Trigonal TiNb5B3 from first principles

TiNb5B3 was built from TiNb5C3 (R3; itself made from Nb2C by substitution) by replacing C by B.

How was it computed?
We optimised the atoms and lattice with plane-wave r2SCAN in our DFT code, keeping the symmetry. We then ran the hybrid HSE06 (our DFT code) and RPA@r2SCAN (VASP) on the result. For comparison we relaxed it with PBEsol (our DFT code).

Computing times, on virtual CPUs of a shared AMD EPYC server
Method | k-points | One run
r2SCAN (our DFT code) | 8×8×8 | 2.2 min on 1 CPU
PBEsol (our DFT code) | 8×8×8 | 67 s on 1 CPU
HSE06 (our DFT code) | 8×8×8 | 71 s on 8 CPUs
RPA@r2SCAN (VASP) | n/a | not given
One run is the wall time to compute the 9-atom cell from scratch, at fixed geometry with those k-points, plus any analysis of its bands, orbitals and charges, which differs between methods. The RPA's time for a cell covers about twenty starts of its program, on the primitive cell and several k-meshes, which count as one run.

The RPA's numerical error is about 5 meV per atom in a crystal with a clear gap and 15 in one without, or at times three times that, so it doesn't resolve smaller differences. HSE06 tends to make a metal's bands too wide and its moments too large, so a GGA is often nearer to measurement. The density of states is a broadened average over interpolated bands, and can be 20% or more from the value at the Fermi level itself.

Where are the atoms?
data_TiNb5B3
_symmetry_space_group_name_H-M 'R3'
_symmetry_Int_Tables_number 146
_cell_length_a 5.503
_cell_length_b 5.503
_cell_length_c 15.03
_cell_angle_alpha 90
_cell_angle_beta 90
_cell_angle_gamma 120
loop_
_atom_site_label
_atom_site_fract_x
_atom_site_fract_y
_atom_site_fract_z
B1 0.0033 0.3331 0.3333
Ti1 0 0 0.9154
Nb1 0 0 0.5786
Nb2 0.3322 0.3319 0.0867
Nb3 0 0 0.2458

What does the calculation predict?
Property | r2SCAN | HSE06 | PBEsol | RPA@r2SCAN
Formation energy (eV/atom) | −0.341 | n/a | −0.295 | −0.311
Volume per atom (Å³) | 14.60 | n/a | 14.22 | n/a
Density of states at E_F (states/eV per atom) | 0.62 | 0.47 | 0.66 | n/a

It has no band gap in r2SCAN, and the states at the Fermi level are mainly Nb d. It has none in HSE06 either.

What is known of its stability?
At 0 K, the machine-learned potential PET-OMat-S finds no imaginary vibration in a supercell of 72 atoms.